Relaxed structures: TiSi

The amount of Zr in TiSi was varied, by putting it in place of one Ti atom in cells of 32, 16 and 8 atoms. In each cell the atoms and the lattice relaxed.

Zr substituting for Ti in TiSi (Cmmm), 6.25% Zr, relaxed in LDA (VASP):
{"group": "Fmmm", "cell": {"a": 8.25, "b": 14.415, "c": 15.103}, "sites": [["Si", "16j", 0.25, 0.25, 0.1256], ["Si", "16m", 0, 0.1243, 0.3736], ["Si", "16m", 0, 0.1297, 0.1263], ["Si", "16n", 0.2373, 0, 0.3739], ["Ti", "4b", 0, 0, 0.5], ["Ti", "8c", 0, 0.25, 0.25], ["Ti", "8h", 0, 0.2494, 0], ["Ti", "8i", 0, 0, 0.2443], ["Ti", "16k", 0.25, 0.1256, 0.25], ["Ti", "16o", 0.2443, 0.1273, 0.5], ["Zr", "4a", 0, 0, 0]]}

Zr substituting for Ti in TiSi (Cmmm), 12.5% Zr, relaxed in LDA (VASP):
{"group": "Immm", "cell": {"a": 7.25, "b": 7.565, "c": 8.316}, "sites": [["Si", "8l", 0, 0.2504, 0.2602], ["Si", "8n", 0.2434, 0.2456, 0.5], ["Ti", "2b", 0, 0.5, 0.5], ["Ti", "2c", 0, 0, 0.5], ["Ti", "2d", 0, 0.5, 0], ["Ti", "8m", 0.2464, 0.5, 0.2473], ["Zr", "2a", 0, 0, 0]]}

Zr substituting for Ti in TiSi (Cmmm), 25% Zr, relaxed in LDA (VASP):
8
Lattice="-3.6476 0 -3.818 3.6476 0 -3.818 -3.6476 -4.2271 0" pbc="T T T"
Si -1.824 -2.114 -5.727
Si 0 0 -5.727
Ti -3.648 -2.114 -3.818
Ti 0 -2.114 -3.818
Zr -1.824 0 -3.818
Ti 1.824 0 -3.818
Si -1.824 -2.114 -1.909
Si 0 0 -1.909
